Relaxed structures: ZnO

Films of ZnO with (001) faces were cut to different thicknesses. Each has the bulk's composition, and bare surfaces. The in-plane lattice was held at the bulk's, and all atoms relaxed.

ZnO (Fm-3m), relaxed in PBE (GPAW):
{"group": "Fm-3m", "cell": {"a": 4.326}, "sites": [["O", "4b", 0, 0, 0.5], ["Zn", "4a", 0, 0, 0]]}

The (001) surface of ZnO (Fm-3m), 4.3 Å film, relaxed in PBE (GPAW):
4
Lattice="3.059 0 0 0 3.059 0 0 0 15.1647" pbc="T T F"
O 0 0 6.476
Zn 1.53 1.53 6.554
Zn 0 0 8.611
O 1.53 1.53 8.688

The (001) surface of ZnO (Fm-3m), 6.5 Å film, relaxed in PBE (GPAW):
6
Lattice="3.059 0 0 0 3.059 0 0 0 17.3294" pbc="T T F"
O 0 0 6.493
Zn 1.53 1.53 6.539
Zn 0 0 8.665
O 1.53 1.53 8.665
O 0 0 10.837
Zn 1.53 1.53 10.791

The (001) surface of ZnO (Fm-3m), 10.8 Å film, relaxed in PBE (GPAW):
10
Lattice="3.059 0 0 0 3.059 0 0 0 21.6588" pbc="T T F"
O 0 0 6.49
Zn 1.53 1.53 6.542
Zn 0 0 8.656
O 1.53 1.53 8.673
O 0 0 10.829
Zn 1.53 1.53 10.829
Zn 0 0 13.003
O 1.53 1.53 12.986
Zn 1.53 1.53 15.117
O 0 0 15.168
